Pb2NiNb2O8 (P21/m)

The starting structure is that of Pb2MnV2O8 (P21/m), with Mn replaced by Ni, and V replaced by Nb.

Method
VASP relaxed the atoms and the lattice in PBE+U, with PBE PAW potentials (O, Ni_pv, Nb_pv, Pb_d), a 520 eV cutoff, Gaussian smearing of 0.05 eV, U = 6.2 eV on Ni d and 3×4×3 k-points along the computed cell's own vectors. r2SCAN was run once at that geometry, with no U, from the same starting spins. The spins are collinear and spin–orbit coupling is left out, so no moment has an orbital part. An atom's moment is the part within a sphere round it, so the atoms' moments needn't add up to the cell's. In a test, such moments on V to Ni lay typically 0.2 to 0.4 μB from measured ordered moments. In a test, a search of spin orders like the one below ended with antiparallel spins for three in four known antiferromagnets, and with parallel ones for seven in eight ferromagnets.

Computing times, on virtual CPUs of a shared Intel Xeon server
Method | k-points | Work | Runs | Total CPU time
PBE+U (VASP) | 3×4×3 | 1 cell of 26 atoms, relaxed | 7 | 9.6 h
r2SCAN (VASP) | 3×4×3 | 1 cell of 26 atoms, fixed geometry | 1 | 2 h
A total includes any relaxation, mostly from another method's geometry, and further runs for band edges, spin states, other properties or references, whose cells and meshes can differ.

A machine-learned potential finds that the relaxed structure, once disturbed, distorts and gains about 7 meV per atom or more. The PBE+U formation energy is against the pure elements, each relaxed by the same method but with no U on Ni. It includes the fitted corrections of Wang et al. (2021) that the Materials Project uses: −0.687 eV for each O and −2.541 eV for each Ni. In a test on known compounds, such values lay typically 0.05 eV per atom from measured enthalpies, and over 0.18 in one case of ten. It doesn't show whether the crystal is stable against other compounds.

Structure
The crystal is monoclinic (P21/m). Its 26-atom cell in extended XYZ format, in Å:
26
Lattice="7.7071 0 0.3059 0 6.7296 0 -3.2611 0 8.4058" pbc="T T T"
O 1.514 5.047 0.741
O 2.932 1.682 7.971
O 4.416 5.047 0.516
O 0.03 1.682 8.195
O -1.52 5.047 4.245
O 5.966 1.682 4.467
O 1.377 5.047 3.611
O 3.069 1.682 5.101
O 3.305 3.399 2.768
O 1.141 3.331 5.944
O 1.141 0.034 5.944
O 3.305 6.695 2.768
O 6.898 3.584 1.974
O -2.452 3.146 6.738
O -2.452 0.219 6.738
O 6.898 6.51 1.974
Ni 2.223 3.365 4.356
Ni 2.223 0 4.356
Nb -0.407 5.047 2.799
Nb 4.853 1.682 5.913
Nb 3.061 5.047 1.776
Nb 1.385 1.682 6.936
Pb -0.652 5.047 6.504
Pb 5.098 1.682 2.208
Pb 3.484 5.047 8.372
Pb 0.962 1.682 0.34

Spin moments in μB, in the same order of atoms:
PBE+U: 0.00 0.00 0.00 0.00 0.00 0.00 0.06 0.06 0.05 0.05 0.05 0.05 0.00 0.00 0.00 0.00 1.77 1.77 0.02 0.02 0.01 0.01 0.00 0.00 0.00 0.00
r2SCAN: 0.01 0.01 0.01 0.01 0.00 0.00 0.08 0.08 0.09 0.09 0.09 0.09 0.00 0.00 0.00 0.00 1.65 1.65 0.02 0.02 0.01 0.01 0.00 0.00 0.00 0.00

Results
Property | Method and value
Net spin moment of the 26-atom cell | PBE+U gives 4.00 μB, r2SCAN gives 4.00 μB
Formation energy | PBE+U gives −2.248 eV/atom
Volume | PBE+U gives 17.03 Å³ per atom

In PBE+U the state given has parallel spins, and a gap at the computed k-points. Its spins started with sizes of 3 μB on Ni and 0.6 μB on Nb. The crystal was first relaxed from a start with parallel spins, and one other pattern of signs was then tried at that geometry. The first state is the one given. The other had antiparallel spins that cancel, and lay within 1 meV per atom of Ni of it, above or below. So small a difference leaves the true order open. The relaxation kept the symmetry of the atoms and their starting spins. Any distortions of under 0.02 Å were then averaged out.